CsClF6 (R-3m)

The starting structure is a calculated one from the Alexandria database (agm003770251).

We optimised the atoms and lattice with plane-wave r2SCAN in our DFT code, keeping the symmetry. For comparison we relaxed it with the hybrid HSE06 (our DFT code) and PBEsol (our DFT code).

Computing times, on virtual CPUs of a shared AMD EPYC server
Method | k-points | One run
r2SCAN (our DFT code) | 6×6×6 | 35 s on 1 CPU
PBEsol (our DFT code) | 6×6×6 | 18 s on 1 CPU
r2SCAN+rVV10 (our DFT code) | 6×6×6 | 12 s on 1 CPU
SCAN+rVV10 (VASP) | 6×6×6 | not given
HSE06 (our DFT code) | 3×3×3 | 24 s on 1 CPU
HISS (our DFT code) | 3×3×3 | 28 s on 1 CPU
One run is the wall time to compute the 8-atom cell from scratch, at fixed geometry with those k-points, plus any analysis of its bands, orbitals and charges, which differs between methods. Semilocal runs correct the energies, forces and stresses of HSE06 (our DFT code) and HISS (our DFT code) for a coarse k-mesh, and a single run's time leaves them out.

The HSE06 k-mesh is coarse, which can put its gap about 0.05 eV off.

{"space_group": "R-3m (No. 166, hexagonal axes)", "abc_angstrom": [5.728, 5.728, 15.146], "angles": [90, 90, 120], "sites": [["F", "18h", 0.0369, 0.5185, 0.0985], ["Cl", "3b", 0, 0, 0.5], ["Cs", "3a", 0, 0, 0]]}

Cl has 6 F at 1.80 Å.

Band gap (eV): r2SCAN gives 3.50, HSE06 gives 4.64, PBEsol gives 3.34
Formation energy (eV/atom): r2SCAN gives −1.292, HSE06 gives −1.095, PBEsol gives −1.316
Volume per atom (Å³): r2SCAN gives 17.93, HSE06 gives 19.22, PBEsol gives 18.32
Mean static permittivity: r2SCAN gives 7.6
Bulk modulus (GPa): HSE06 gives 9, PBEsol gives 10
Harmonic-mean electron mass (m_e): HSE06 gives 2.185

In r2SCAN the gap is indirect; the valence edge is mainly F p; the conduction edge is mainly Cl p and F p. In VASP, PBEsol gives a volume per atom of 17.84 Å³ (while in our DFT code it gives 18.32 Å³). LDA in the program VASP disagrees on the volume per atom, giving 15.61 Å³. Local-orbital LDA in the program CP2K disagrees on the volume per atom, giving 15.92 Å³. WC in the program GPAW has no result, as its relaxation didn't settle in 14 steps.

At 0 K, r2SCAN finds no imaginary vibration at the zone centre, though the hybrid HISS in our DFT code finds it unstable, with imaginary vibration at the zone centre (down to 139i cm⁻¹).